Computed properties of Ti3PtSi4 (P21/m)

The starting structure is that of TiSi (Pnma), with 1/4 of the Ti replaced by Pt in one ordered arrangement.

Structure relaxed by PBE in the program VASP. Relaxed separately: the machine-learned potential PET-MAD-S 1.6.

Computing times, on virtual CPUs of a shared server
Method | k-points | One run
PBE (VASP) | 5×8×3 | 4.2 min on 2 CPUs
PET-MAD-S 1.6 | n/a | under 1 s on 1 CPU
One run is the wall time to compute the 16-atom cell from scratch, at fixed geometry with those k-points, plus any analysis of its bands, orbitals and charges, which differs between methods.

The density of states is a broadened average over interpolated bands, and can be 20% or more from the value at the Fermi level itself. The k-mesh alone can make changes of about 3% in the density of states, so its trend here is hardly resolved.

The crystal is monoclinic (P21/m). Its primitive cell in fractional coordinates:
a, b, c = 6.713, 3.711, 9.641 Å; α, β, γ = 90°, 92.22°, 90°
Si 0.53 0.25 0.159
Si 0.47 0.75 0.841
Si 0.9561 0.75 0.9284
Si 0.0439 0.25 0.0716
Si 0.5466 0.25 0.6789
Si 0.4534 0.75 0.3211
Si 0.9547 0.75 0.4236
Si 0.0453 0.25 0.5764
Ti 0.8091 0.75 0.1772
Ti 0.1909 0.25 0.8228
Ti 0.6765 0.25 0.4291
Ti 0.3235 0.75 0.5709
Ti 0.825 0.75 0.6817
Ti 0.175 0.25 0.3183
Pt 0.6919 0.25 0.927
Pt 0.3081 0.75 0.073

Formation energy (eV/atom): PBE gives −0.623, PET-MAD-S 1.6 gives −0.634
Volume per atom (Å³): PBE gives 15.00, PET-MAD-S 1.6 gives 14.85
Bulk modulus (GPa): PET-MAD-S 1.6 gives 145
Density of states within 0.4 eV of E_F (states/eV per atom): PBE gives 0.52

It has no band gap in PBE, and the states at the Fermi level are mainly Ti d.

At 0 K, PET-MAD-S 1.6 finds no imaginary vibration in a supercell of 64 atoms.